Relaxed structures: La8Ag2Al

Films of La8Ag2Al with (110) faces were cut to different thicknesses. Each has the bulk's composition, and bare surfaces. Indices refer to the conventional cell of the ordered crystal (C2/m). The in-plane lattice was held at the bulk's, and all atoms relaxed.

La8Ag2Al (C2/m), relaxed in PBEsol:
{"group": "C2/m", "cell": {"a": 18.382, "b": 5.134, "c": 7.513, "beta": 111.74}, "sites": [["Ag", "4i", 0.1756, 0.5, 0.6929], ["Al", "2a", 0, 0, 0], ["La", "4i", 0.0214, 0.5, 0.7679], ["La", "4i", 0.0852, 0, 0.4617], ["La", "4i", 0.171, 0, 0.9793], ["La", "4i", 0.1895, 0.5, 0.3016]]}

La8Ag2Al (C2/m), relaxed in r2SCAN+SOC:
{"group": "C2/m", "cell": {"a": 18.973, "b": 5.295, "c": 7.526, "beta": 111.28}, "sites": [["Ag", "4i", 0.1742, 0.5, 0.7098], ["Al", "2a", 0, 0, 0], ["La", "4i", 0.0217, 0.5, 0.7728], ["La", "4i", 0.0859, 0, 0.4646], ["La", "4i", 0.171, 0, 0.9886], ["La", "4i", 0.1911, 0.5, 0.3196]]}

The (110) surface of La8Ag2Al (C2/m), 4.9 Å film, relaxed in r2SCAN:
11
Lattice="7.5312 -0.0116 0 -3.4306 9.2281 0 0 0 17.7075" pbc="T T F"
La -0.263 4.304 7.27
La -1.687 8.59 7.32
La 4.459 2.401 7.452
La 2.13 8.017 7.861
Ag 4.454 5.655 8.288
Al -0.002 1.529 8.854
Ag -0.358 6.619 9.42
La 1.967 4.257 9.847
La 3.067 0.645 10.255
La 5.783 3.684 10.387
La 4.359 7.97 10.438

The (110) surface of La8Ag2Al (C2/m), 4.9 Å film, relaxed in PBEsol:
11
Lattice="7.5125 0.0012 0 -3.4069 8.9146 0 0 0 17.7075" pbc="T T F"
La -0.242 4.245 7.338
La -1.575 8.3 7.415
La 4.366 2.314 7.456
La 2.133 7.845 7.87
Ag 4.377 5.478 8.176
Al 0 1.478 8.854
Ag -0.271 6.394 9.531
La 1.973 4.026 9.837
La 3.147 0.642 10.251
La 5.681 3.571 10.292
La 4.348 7.626 10.369

The (110) surface of La8Ag2Al (C2/m), 4.9 Å film, relaxed in r2SCAN+SOC:
11
Lattice="7.5266 -0.012 0 -3.4289 9.2328 0 0 0 17.7075" pbc="T T F"
La -0.263 4.307 7.268
La -1.69 8.592 7.315
La 4.456 2.403 7.453
La 2.126 8.016 7.859
Ag 4.454 5.657 8.291
Al -0.002 1.529 8.854
Ag -0.361 6.623 9.417
La 1.967 4.264 9.849
La 3.066 0.644 10.255
La 5.783 3.688 10.393
La 4.356 7.972 10.44

The (110) surface of La8Ag2Al (C2/m), 9.8 Å film, relaxed in r2SCAN:
22
Lattice="7.5312 -0.0116 0 -3.4306 9.2281 0 0 0 22.6246" pbc="T T F"
La 1.941 0.078 6.607
Ag 0.09 6.843 7.713
La 3.226 6.989 7.664
La -1.285 4.053 7.826
La 2.509 3.218 8.304
Al -0.031 1.179 8.711
La 4.501 0.326 9.196
La -2.16 7.765 9.798
Ag 4.124 5.044 10.318
La 1.076 5.612 10.572
La 5.782 2.594 11.086
La 1.742 1.98 11.539
La 3.018 8.191 12.053
Ag -0.03 8.759 12.307
La -1.278 6.049 12.826
La 3.023 4.248 13.428
Al 0.024 3.407 13.914
La 5.015 1.357 14.321
La 1.278 0.533 14.798
Ag 4.004 6.959 14.912
La 0.868 6.814 14.961
La 5.584 4.497 16.018

The (110) surface of La8Ag2Al (C2/m), 9.8 Å film, relaxed in PBEsol:
22
Lattice="7.5125 0.0012 0 -3.4069 8.9146 0 0 0 22.6246" pbc="T T F"
La 1.963 0.053 6.734
Ag 0.187 6.568 7.819
La 3.292 6.797 7.805
La -1.357 3.941 7.928
La 2.402 3.209 8.306
Al -0.053 1.141 8.792
La 4.462 0.357 9.217
La -2.084 7.528 9.861
Ag 4.042 4.854 10.365
La 1.031 5.415 10.682
La 5.723 2.462 11.131
La 1.79 1.973 11.493
La 3.076 7.934 11.942
Ag 0.065 8.495 12.26
La -1.322 5.819 12.764
La 3.051 4.077 13.408
Al 0.053 3.292 13.833
La 5.112 1.226 14.319
La 1.358 0.492 14.696
La 0.814 6.552 14.819
Ag 3.919 6.781 14.805
La 5.55 4.381 15.89

The (110) surface of La8Ag2Al (C2/m), 9.8 Å film, relaxed in r2SCAN+SOC:
22
Lattice="7.5266 -0.012 0 -3.4289 9.2328 0 0 0 22.6246" pbc="T T F"
La 1.936 0.078 6.602
Ag 0.087 6.85 7.71
La 3.222 6.986 7.662
La -1.281 4.057 7.825
La 2.512 3.218 8.301
Al -0.028 1.181 8.709
La 4.5 0.325 9.195
La -2.157 7.769 9.797
Ag 4.125 5.05 10.319
La 1.075 5.612 10.566
La 5.778 2.595 11.087
La 1.742 1.981 11.538
La 3.016 8.197 12.059
Ag -0.035 8.759 12.306
La -1.279 6.052 12.827
La 3.02 4.251 13.43
Al 0.021 3.408 13.915
La 5.007 1.358 14.323
La 1.274 0.532 14.8
Ag 4.004 6.959 14.915
La 0.869 6.824 14.962
La 5.584 4.499 16.023

The (110) surface of La8Ag2Al (C2/m), 14.8 Å film, relaxed in r2SCAN:
33
Lattice="7.5312 -0.0116 0 -3.4306 9.2281 0 0 0 27.5416" pbc="T T F"
La 1.89 0.054 6.567
La -1.349 3.951 7.621
Ag -0.002 6.785 7.576
La 3.206 6.868 7.576
La 2.478 3.207 8.188
Al -0.037 1.166 8.694
La 4.53 0.238 9.101
La -2.199 7.68 9.786
Ag 4.073 4.993 10.27
La 0.962 5.522 10.328
La 5.775 2.579 11.072
La 1.861 1.922 11.384
La 2.967 8.134 12.008
Ag -0.037 8.563 12.167
La -1.232 5.935 13.016
La 2.896 4.53 13.331
Al -0.005 3.057 13.771
La 4.626 1.573 14.21
La 1.222 0.18 14.525
Ag 4.128 6.768 15.374
La 1.124 7.197 15.534
La 5.661 4.181 16.157
La 1.747 3.524 16.47
La 6.56 0.581 17.214
Ag 3.449 1.11 17.272
La -1.241 7.663 17.755
La 2.992 5.865 18.44
Al 0.028 4.949 18.848
La 5.044 2.896 19.353
La 1.34 2.164 19.921
La 0.886 8.463 19.965
Ag 4.093 8.546 19.965
La -1.9 6.061 20.975

The (110) surface of La8Ag2Al (C2/m), 14.8 Å film, relaxed in PBEsol:
33
Lattice="7.5125 0.0012 0 -3.4069 8.9146 0 0 0 27.5416" pbc="T T F"
La 1.936 0.01 6.764
La -1.416 3.854 7.817
Ag 0.121 6.51 7.766
La 3.267 6.727 7.793
La 2.38 3.193 8.296
Al -0.038 1.106 8.835
La 4.502 0.278 9.233
La -2.119 7.429 9.915
Ag 4.021 4.815 10.377
La 0.937 5.345 10.524
La 5.783 2.477 11.156
La 1.941 1.901 11.438
La 3.074 7.914 12.075
Ag 0.083 8.247 12.21
La -1.326 5.712 13.045
La 2.895 4.346 13.367
Al 0 2.955 13.771
La 4.619 1.566 14.175
La 1.327 0.199 14.496
Ag 4.024 6.58 15.332
La 1.033 6.913 15.467
La 5.573 4.011 16.103
La 1.73 3.435 16.385
La 6.577 0.567 17.017
Ag 3.492 1.097 17.164
La -1.287 7.397 17.627
La 3.012 5.634 18.308
Al 0.039 4.805 18.706
La 5.134 2.719 19.246
La 1.417 2.057 19.725
La 0.839 8.1 19.749
Ag 3.985 8.317 19.776
La -1.935 5.901 20.778

The (110) surface of La8Ag2Al (C2/m), 14.8 Å film, relaxed in r2SCAN+SOC:
33
Lattice="7.5266 -0.012 0 -3.4289 9.2328 0 0 0 27.5416" pbc="T T F"
La 1.889 0.05 6.562
La -1.349 3.956 7.619
Ag -0.005 6.788 7.574
La 3.198 6.868 7.57
La 2.481 3.207 8.185
Al -0.037 1.169 8.691
La 4.528 0.235 9.097
La -2.198 7.685 9.785
Ag 4.069 5 10.27
La 0.961 5.525 10.324
La 5.768 2.583 11.071
La 1.859 1.921 11.383
La 2.963 8.139 12.008
Ag -0.039 8.568 12.165
La -1.229 5.939 13.015
La 2.894 4.536 13.331
Al -0.005 3.059 13.771
La 4.623 1.57 14.211
La 1.219 0.179 14.527
Ag 4.128 6.77 15.376
La 1.125 7.2 15.533
La 5.658 4.185 16.159
La 1.749 3.523 16.471
La 6.556 0.581 17.218
Ag 3.448 1.106 17.272
La -1.241 7.666 17.756
La 2.989 5.871 18.445
Al 0.027 4.949 18.851
La 5.036 2.899 19.357
La 1.34 2.162 19.922
La 0.89 8.471 19.972
Ag 4.094 8.551 19.968
La -1.898 6.068 20.979
